Relaxed structures: ZrSn2SSe5

One point defect at a time was put into ZrSn2SSe5: S-on-Sn antisite (next to 2 S and 4 Se); Sn vacancy (next to 6 Se). The perfect cell has 27 atoms. Its lattice was held, and the atoms relaxed.

A neutral S-on-Sn antisite (next to 2 S and 4 Se) in ZrSn2SSe5 (Cm), 27-atom cell, relaxed in r2SCAN+D3(BJ):
27
Lattice="-6.9859 5.6889 -0.0631 6.9859 5.6889 0.0631 2.5521 0 -8.7578" pbc="T T T"
Se 4.564 1.907 -8.522
Se 4.564 5.678 -8.522
Se 4.522 9.481 -8.46
Se 2.098 3.793 -6.163
Se -4.851 5.702 -6.222
Se 2.135 7.572 -6.159
Sn 4.001 1.911 -5.885
Sn 4.001 5.674 -5.885
Sn 3.952 9.481 -5.747
Se 5.829 3.793 -5.463
Se -1.113 5.694 -5.523
Se 5.873 7.58 -5.46
Se -3.398 3.793 -3.126
Se 3.6 5.522 -3.057
Se -3.386 7.752 -3.12
Sn -1.44 1.883 -2.844
S 5.103 3.793 -2.811
Sn -1.44 5.702 -2.844
S 0.322 7.509 -2.662
S 0.289 3.793 -2.645
S 7.308 5.765 -2.599
Zr -6.814 5.688 -0.301
Se -1.803 9.481 -0.347
Se -1.797 1.889 -0.196
Se -1.797 5.696 -0.196
Zr 0.172 7.586 -0.238
Zr 0.129 3.793 -0.099

A neutral S-on-Sn antisite (next to 2 S and 4 Se) in ZrSn2SSe5 (Cm), 27-atom cell, relaxed in rVV10:
27
Lattice="-6.8991 5.8181 -0.1623 6.8991 5.8181 0.1623 2.3969 0 -8.8669" pbc="T T T"
Se 4.459 1.949 -8.633
Se 4.459 5.808 -8.633
Se 4.417 9.697 -8.576
Se -4.95 5.83 -6.435
Se 1.912 3.879 -6.271
Se 1.949 7.746 -6.272
Sn 3.867 1.958 -5.938
Sn 3.867 5.8 -5.938
Sn 3.793 9.697 -5.764
Se -1.121 5.82 -5.633
Se 5.752 3.879 -5.498
Se 5.778 7.755 -5.471
Se -3.507 3.879 -3.193
Se -3.507 7.929 -3.184
Se 3.392 5.647 -3.022
Sn -1.495 1.915 -2.884
Sn -1.495 5.843 -2.884
S 4.894 3.879 -2.755
S 0.28 3.879 -2.677
S 0.357 7.666 -2.711
S 7.256 5.91 -2.549
Zr -6.677 5.805 -0.439
Zr 0.223 7.771 -0.277
Se -1.773 9.697 -0.286
Se -1.773 1.924 -0.172
Se -1.773 5.834 -0.172
Zr 0.18 3.879 -0.135

A neutral Sn vacancy (next to 6 Se) in ZrSn2SSe5 (Cm), 27-atom cell, relaxed in r2SCAN+D3(BJ) (doubtful: the cell, or its vacuum, may be too small for this result):
26
Lattice="-6.9859 5.6889 -0.0631 6.9859 5.6889 0.0631 2.5521 0 -8.7578" pbc="T T T"
Se 4.668 1.812 -8.473
Se 4.668 9.566 -8.473
Se -4.932 5.689 -6.321
Se 2.854 4.066 -6.22
Se 2.854 7.312 -6.22
Sn -2.966 3.979 -5.827
Sn -2.966 7.399 -5.827
Se 5.217 4.084 -5.545
Se -0.954 5.689 -5.478
Se 5.217 7.294 -5.545
Se -3.566 3.935 -3.17
Se -3.566 7.442 -3.17
S 0.166 3.658 -2.784
Sn -1.525 5.689 -2.786
S 0.166 7.72 -2.784
Sn 5.129 3.794 -2.671
Se 3.039 5.689 -2.657
Sn 5.129 7.584 -2.671
S 6.978 5.689 -2.613
Se 2.353 5.689 -0.369
Zr 0.373 3.708 -0.312
Zr -6.778 5.689 -0.269
Zr 0.373 7.67 -0.312
Se -1.487 5.689 -0.083
Se -1.65 1.986 -0.031
Se -1.65 9.392 -0.031

A neutral Sn vacancy (next to 6 Se) in ZrSn2SSe5 (Cm), 27-atom cell, relaxed in rVV10 (doubtful: the cell, or its vacuum, may be too small for this result):
26
Lattice="-6.8991 5.8181 -0.1623 6.8991 5.8181 0.1623 2.3969 0 -8.8669" pbc="T T T"
Se 0.708 2.011 -8.875
Se 0.708 9.625 -8.875
Se 4.51 1.858 -8.61
Se 4.51 9.778 -8.61
Se -5.039 5.818 -6.499
Se 2.73 4.204 -6.29
Se 2.73 7.432 -6.29
Sn -3.006 4.062 -5.969
Sn -3.006 7.574 -5.969
Se 5.159 4.188 -5.611
Se -0.924 5.818 -5.603
Se 5.159 7.448 -5.611
Se -3.641 4.019 -3.259
Se -3.641 7.617 -3.259
S 0.215 3.742 -2.805
Sn -1.556 5.818 -2.843
S 0.215 7.895 -2.805
Sn 5.035 3.877 -2.66
Se 2.909 5.818 -2.654
Sn 5.035 7.759 -2.66
S 6.94 5.818 -2.539
Zr -6.697 5.818 -0.373
Zr 0.316 3.765 -0.311
Se 2.294 5.818 -0.302
Zr 0.316 7.872 -0.311
Se -1.531 5.818 -0.043
